Orthorhombic Ho3Co2Ga6 from first principles

The starting structure is that of Zr3Cr2Ga6 (Pmmn), with Zr replaced by Ho, and Cr replaced by Co.

VASP relaxed the atoms and the lattice in PBE, with PBE PAW potentials (Co, Ga_d, Ho_3), a 520 eV cutoff, Gaussian smearing of 0.1 eV and 5×3×3 k-points along the computed cell's own vectors. The spins are collinear and spin–orbit coupling is left out, so no moment has an orbital part. An atom's moment is the part within a sphere round it, so the atoms' moments needn't add up to the cell's. In a test, such moments on V to Ni lay typically 0.2 to 0.4 μB from measured ordered moments. In a test, a search of spin orders like the one below ended with antiparallel spins for three in four known antiferromagnets, and with parallel ones for seven in eight ferromagnets.

Computing times, on virtual CPUs of a shared Intel Xeon server
Method | k-points | Work | Runs | Total CPU time
PBE (VASP) | 5×3×3 | 1 cell of 22 atoms, relaxed | 6 | 8.5 h
A total includes any relaxation, mostly from another method's geometry, and further runs for band edges, spin states, other properties or references, whose cells and meshes can differ.

The 4f electrons of Ho are frozen in the core, as in Ho³⁺, so no computed moment includes theirs. By Hund's rules the free ion has 10 μB, from spin and orbit together, and a crystal's field can lower that. The PBE formation energy is against the pure elements, each relaxed by the same method, and has no fitted corrections. In a test on known compounds, such values lay typically 0.05 eV per atom from measured enthalpies, and over 0.18 in one case of ten. It doesn't show whether the crystal is stable against other compounds.

The crystal is orthorhombic (Pmmn). Its 22-atom cell in POSCAR format:
Ho3Co2Ga6
1.0
5.5435 0 0
0 9.0158 0
0 0 7.9408
Co Ga Ho
4 12 6
Direct
0.25 0.25 0.5
0.25 0.75 0.5
0.75 0.25 0.5
0.75 0.75 0.5
0.5 0.1782 0.2536
0.5 0.8218 0.2536
0 0.3218 0.7464
0 0.6782 0.7464
0.5 0.5 0.6294
0 0 0.3706
0 0.5 0.4518
0.5 0 0.5482
0.2597 0.5 0.9427
0.7403 0.5 0.9427
0.2403 0 0.0573
0.7597 0 0.0573
0.5 0.7823 0.8399
0.5 0.2177 0.8399
0 0.7177 0.1601
0 0.2823 0.1601
0.5 0.5 0.2766
0 0 0.7234

Spin moments in μB, without the 4f electrons of Ho, in the same order of atoms:
PBE: 0.78 −0.78 −0.78 0.78 0.00 0.00 0.00 0.00 0.00 0.00 0.00 0.00 0.00 0.00 0.00 0.00 0.00 0.00 0.00 0.00 0.00 0.00

Net spin moment of the 22-atom cell, without the 4f electrons of Ho: PBE gives 0.00 μB
Formation energy: PBE gives −0.456 eV/atom
Volume: PBE gives 18.04 Å³ per atom

In PBE the state given has antiparallel spins that cancel, and no gap or one of under 0.1 eV. Its spins started with sizes of 2.5 μB on Co. The crystal was first relaxed from a start with parallel spins, and two other patterns of signs were then tried at that geometry. The lower lay 8 meV per atom of Co below the first state, so it was relaxed in its turn and is the one given. The first had parallel spins, with a net moment of 1.59 μB for this cell. So small a difference leaves the true order open. The relaxation kept the symmetry of the atoms and their starting spins. Any distortions of under 0.02 Å were then averaged out.